BaLaTeS (C2/m)

This crystal was derived from BaLaTe2 (R-3m) by replacing 50% of the Te by S in an ordered pattern.

Method
We optimised the atoms and lattice with plane-wave r2SCAN, keeping the symmetry. For comparison we relaxed it with the hybrid HSE06 and PBEsol.

Computing times, on virtual CPUs of a shared AMD EPYC server
Method | k-points | One run
r2SCAN | 9×5×9 | 3.1 min on 1 CPU
PBEsol | 9×5×9 | 2.1 min on 1 CPU
r2SCAN+SOC | 9×5×9 | 2 min on 8 CPUs
HSE06 | 7×4×7 | 2.6 min on 8 CPUs
HSEsol | 7×4×7 | 1.9 min on 8 CPUs
One run is the wall time to compute the 8-atom cell from scratch, at fixed geometry with those k-points, plus any analysis of its bands, orbitals and charges, which differs between methods.

The formation energy's elemental references include the S8 molecule. HSE06 tends to make a metal's bands too wide and its moments too large, so a GGA is often nearer to measurement. The density of states is a broadened average over interpolated bands, and can be 20% or more from the value at the Fermi level itself.

Structure
The crystal is monoclinic (C2/m). Its primitive cell in fractional coordinates:
a, b, c = 4.492, 7.842, 7.978 Å; α, β, γ = 99.53°, 106.35°, 90°
Te 0.6254 0.8776 0.2507
Te 0.8746 0.6224 0.7493
S 0.1448 0.3789 0.2897
S 0.3552 0.1211 0.7103
Ba 0.9905 0.0295 0.9811
Ba 0.5095 0.4705 0.0189
La 0.75 0.25 0.5
La 0.25 0.75 0.5

Properties
Property | Method and value
Formation energy (eV/atom) | r2SCAN gives −2.129, HSE06 gives −2.044, PBEsol gives −1.877
Volume per atom (Å³) | r2SCAN gives 33.20, HSE06 gives 32.77, PBEsol gives 31.60
Bulk modulus (GPa) | HSE06 gives 50, PBEsol gives 52
Density of states within 0.4 eV of E_F (states/eV per atom) | r2SCAN gives 0.48, HSE06 gives 0.38, PBEsol gives 0.47
Shear modulus (GPa) | HSE06 gives 28, PBEsol gives 28
Debye temperature from elasticity (K) | HSE06 gives 233, PBEsol gives 233

It has no band gap in r2SCAN. It has none in HSE06 or HSEsol either.

Stability
At 0 K, r2SCAN finds no imaginary vibration at the zone centre. Its r2SCAN energy of mixing from BaLaTe2 and BaLaS2 in the R-3m structure is +57 meV/atom.